Relaxed structures: Fe

The outermost plane of Fe on both faces of a (110) film of Fe was replaced by Co or Ru. The film has 5 atoms in its cell. They relaxed, at the in-plane lattice that an earlier step gave it.

A (110) film of Fe, about 10 Å thick, spin-polarized, relaxed in PBE (GPAW) (doubtful):
5
Lattice="2.4497 0 0 -0.8166 2.3096 0 0 0 21.0009" pbc="T T F"
Fe 0.817 1.155 6.459
Fe 0 0 8.475
Fe 0.817 1.155 10.5
Fe 0 0 12.526
Fe 0.817 1.155 14.541

A (110) film of Fe, about 10 Å thick, with Co for the outermost Fe, spin-polarized, relaxed in PBE (GPAW):
5
Lattice="2.4497 0 0 -0.8166 2.3096 0 0 0 21.0195" pbc="T T F"
Co 0.817 1.155 6.498
Fe 0 0 8.455
Fe 0.817 1.155 10.51
Fe 0 0 12.565
Co 0.817 1.155 14.521

A (110) film of Fe, about 10 Å thick, with Ru for the outermost Fe, spin-polarized, relaxed in PBE (GPAW):
5
Lattice="2.4497 0 0 -0.8166 2.3096 0 0 0 21.0195" pbc="T T F"
Ru 0.817 1.155 6.328
Fe 0 0 8.471
Fe 0.817 1.155 10.51
Fe 0 0 12.549
Ru 0.817 1.155 14.691
